Relaxed structures: AgInTe2

In AgInTe2, a fraction x of the In atoms was replaced by Al. Every composition used one cell of 8 atoms with 2 of these sites, and the atoms and the lattice relaxed.

AgInTe2 (I-42d), relaxed in optB88-vdW (CP2K):
{"group": "I-42d", "cell": {"a": 6.624, "c": 13.017}, "sites": [["Ag", "4a", 0, 0, 0], ["In", "4b", 0, 0, 0.5], ["Te", "8d", 0.2458, 0.25, 0.125]]}

Ag2AlInTe4 (I-4), relaxed in PBEsol (VASP):
{"group": "I-4", "cell": {"a": 6.357, "c": 12.445}, "sites": [["Ag", "2a", 0, 0, 0], ["Ag", "2c", 0, 0.5, 0.25], ["Al", "2b", 0, 0, 0.5], ["In", "2d", 0, 0.5, 0.75], ["Te", "8g", 0.2378, 0.7532, 0.3805]]}

Ag2AlInTe4 (I-4), relaxed in LDA (Quantum ESPRESSO):
{"group": "I-4", "cell": {"a": 6.295, "c": 12.339}, "sites": [["Ag", "2a", 0, 0, 0], ["Ag", "2c", 0, 0.5, 0.25], ["Al", "2b", 0, 0, 0.5], ["In", "2d", 0, 0.5, 0.75], ["Te", "8g", 0.2381, 0.7527, 0.3804]]}

Ag2AlInTe4 (I-4), relaxed in optB88-vdW (CP2K):
{"group": "I-4", "cell": {"a": 6.541, "c": 12.606}, "sites": [["Ag", "2a", 0, 0, 0], ["Ag", "2c", 0, 0.5, 0.25], ["Al", "2b", 0, 0, 0.5], ["In", "2d", 0, 0.5, 0.75], ["Te", "8g", 0.2355, 0.7599, 0.3814]]}

AgAlTe2 (I-42d), relaxed in optB88-vdW (CP2K):
{"group": "I-42d", "cell": {"a": 6.469, "c": 12.156}, "sites": [["Ag", "4a", 0, 0, 0], ["Al", "4b", 0, 0, 0.5], ["Te", "8d", 0.2262, 0.25, 0.625]]}
